Orthorhombic NbWSiP from first principles

NbWSiP was built from NbWAsP (Imm2; itself made from NbAs by substitution) by replacing As by Si.

Method
The geometry is from r2SCAN (our DFT code, 500 eV cutoff) under symmetry constraints. Values from the hybrid HSE06 (our DFT code) follow a separate relaxation.

Computing times, on virtual CPUs of a shared Intel Xeon server
Method | k-points | One run
r2SCAN (our DFT code) | 12×12×12 | 2.5 min on 1 CPU
r2SCAN+D3(BJ)-ATM (our DFT code) | 12×12×12 | 78 s on 1 CPU
TM (VASP) | 12×12×12 | not given
HSE06 (our DFT code) | 10×10×10 | 76 s on 6 CPUs
PBEsol+DMFT (w2dynamics) | 12×12×12 | not given
One run is the wall time to compute the 4-atom cell from scratch, at fixed geometry with those k-points, plus any analysis of its bands, orbitals and charges, which differs between methods. DMFT's k-points and times are for primitive cells, which can have fewer atoms, and one run covers its bands and all the iterations of its loop.

The formation energy's elemental references include orthorhombic P. The plasma energy is the unscreened one, from the bands' slopes on the Fermi surface, which was sampled on a fine grid of its own, and not on the k-mesh. It is not the plasmon's energy, which is shifted by transitions between bands. Among metals that have been measured, Drude fits to optical data mostly come within 10% of such values for simple and noble metals. They are up to about 40% lower for transition metals and their compounds, and lower still for strongly correlated ones. The mean over directions is a root mean square. Spin-orbit coupling can matter with W: in tests on metals with 5d elements, it lowered the plasma energy by 5% typically and 17% at most. The product ρλ of resistivity and mean free path follows from the Fermi surface alone, which was sampled on a fine grid of its own, and not on the k-mesh. It assumes one mean free path λ for all electrons, and gives neither ρ nor λ by itself. The smaller it is, the less resistivity a thin film's or wire's surfaces add. As a guide to real films it is rough: among metals that have been measured, fits to resistivity against thickness match it for some, and are larger for most, at times tenfold. The mean over directions is a harmonic one. Spin-orbit coupling can matter with W: in tests on W and Pt, it raised ρλ by 10 to 25%. HSE06 tends to make a metal's bands too wide and its moments too large, so a GGA is often nearer to measurement.

Structure
Orthorhombic, Imm2 (No. 44), with a = 3.265 Å, b = 3.429 Å, c = 11.043 Å
P 2a (0, 0, 0.9162)
Si 2b (1/2, 0, 0.1710)
Nb 2a (0, 0, 0.4956)
W 2b (0, 1/2, 0.2512)

Properties
Property | Method and value
Formation energy (eV/atom) | r2SCAN gives −0.554, HSE06 gives −0.612
Volume per atom (Å³) | r2SCAN gives 15.45, HSE06 gives 15.22
Drude plasma energy (mean over directions), in eV | r2SCAN gives 2.09
Resistivity times mean free path, ρλ (mean over directions), in 10⁻¹⁶ Ω m² | r2SCAN gives 60.9

It has no band gap in r2SCAN, and the states at the Fermi level are mainly W d and Nb d. It has none in HSE06 either. Dynamical mean-field theory (PBEsol+DMFT in w2dynamics; U = 3 eV and J = 0.48 eV on Nb d; a static U of 2 eV on P p) describes the paramagnet at 600 K. Such results depend on U and J, and some true Mott insulators stay metals. The paramagnet is a Fermi liquid. It has a mass enhancement of 1.0 and no large unscreened d moment.

Stability
At 0 K, r2SCAN finds no imaginary vibration in a supercell of 256 atoms.